Relaxed structures: TiVGe4

Biaxial strain was applied to TiVGe4 in the (001) plane. Positive strain is tensile. Indices refer to the conventional cell of the ordered crystal (F222). The atoms and the rest of the lattice relaxed, so that the only stress is the imposed one.

TiVGe4 (F222), -0.8% biaxial strain in the (001) plane, relaxed in PBEsol (GPAW):
{"group": "F222", "cell": {"a": 4.865, "b": 8.35, "c": 8.692}, "sites": [["Ge", "8f", 0, 0.1676, 0], ["Ge", "8i", 0.25, 0.0842, 0.25], ["Ti", "4d", 0.25, 0.25, 0.75], ["V", "4b", 0, 0, 0.5]]}

TiVGe4 (F222), -1.6% biaxial strain in the (001) plane, relaxed in PBEsol (GPAW):
{"group": "F222", "cell": {"a": 4.826, "b": 8.282, "c": 8.727}, "sites": [["Ge", "8f", 0, 0.1671, 0], ["Ge", "8i", 0.25, 0.0847, 0.25], ["Ti", "4d", 0.25, 0.25, 0.75], ["V", "4b", 0, 0, 0.5]]}

TiVGe4 (F222), -2.4% biaxial strain in the (001) plane, relaxed in PBEsol (GPAW):
{"group": "F222", "cell": {"a": 4.787, "b": 8.215, "c": 8.761}, "sites": [["Ge", "8f", 0, 0.1667, 0], ["Ge", "8i", 0.25, 0.0851, 0.25], ["Ti", "4d", 0.25, 0.25, 0.75], ["V", "4b", 0, 0, 0.5]]}

TiVGe4 (F222), -2.4% biaxial strain in the (001) plane, other dimensions held, relaxed in PBEsol (GPAW):
{"group": "F222", "cell": {"a": 4.787, "b": 8.215, "c": 8.655}, "sites": [["Ge", "8f", 0, 0.1671, 0], ["Ge", "8i", 0.25, 0.0846, 0.25], ["Ti", "4d", 0.25, 0.25, 0.75], ["V", "4b", 0, 0, 0.5]]}
